Relaxed structures: TaWCo6

The amount of Pt in TaWCo6 was varied, by putting it in place of one Co atom (site 1 of 2) in cells of 24, 16 and 8 atoms. In each cell the atoms and the lattice relaxed.

Pt substituting for Co (site 1 of 2) in TaWCo6 (P-6m2), 5.56% Pt, spin-polarized, relaxed in PBEsol (VASP):
24
Lattice="4.1 4.4321 2.5589 4.1003 -4.4192 2.536 4.1003 -0.0134 -5.0951" pbc="T T T"
W 8.261 -1.502 -2.505
Ta 6.142 1.534 -2.509
Co 8.17 -3.707 -1.344
Co 2.041 -0.723 -1.272
Co 6.152 -0.713 -1.222
Co 10.257 -0.706 -1.231
Co 4.103 0.698 -1.211
Co 8.2 0.698 -1.21
Ta 6.15 -2.948 -0.013
Co 4.131 -1.415 -0.021
Co 8.198 -1.39 0
Co 6.143 1.418 -0.004
Co 10.249 1.414 0.006
Co 2.06 1.463 -0.01
W 4.1 2.95 0.009
W 8.14 2.92 0.048
Pt 2.05 -0.711 1.232
Co 6.156 -0.725 1.224
Co 10.245 -0.698 1.239
Co 4.129 0.724 1.212
Co 8.202 0.694 1.203
Co 4.097 -3.719 1.326
Ta 6.158 1.418 2.512
Co 4.071 3.021 2.538

Pt substituting for Co (site 1 of 2) in TaWCo6 (P-6m2), 8.33% Pt, spin-polarized, relaxed in PBEsol (VASP):
16
Lattice="0 4.4682 2.5797 0 -4.4394 2.5298 8.2193 0 0" pbc="T T T"
Pt 2.055 -0.705 1.221
Co 6.164 -0.719 1.246
Co 4.146 0.728 1.219
Co 8.183 0.728 1.219
Co 2.055 -2.973 2.516
Co 6.164 -3.018 2.537
Ta 2.055 1.509 2.545
W 4.18 -1.496 2.592
W 8.149 -1.496 2.592
Ta 6.164 1.498 2.565
Co 4.146 3.048 2.559
Co 8.183 3.048 2.559
Co 2.055 -0.692 3.832
Co 6.164 -0.689 3.882
Co 4.115 0.729 3.896
Co 8.214 0.729 3.896

Pt substituting for Co (site 1 of 2) in TaWCo6 (P-6m2), 16.7% Pt, spin-polarized, relaxed in PBEsol (VASP):
8
Lattice="-4.1444 0 0 0 4.4892 -2.5344 0 -4.539 -2.6206" pbc="T T T"
Pt -2.072 -0.765 -3.916
Co 0 0.722 -3.918
Co -2.072 -3.064 -2.626
Ta -2.072 1.487 -2.576
Co 0 3.032 -2.584
W 0 -1.587 -2.493
Co -2.072 -0.733 -1.28
Co 0 0.708 -1.227
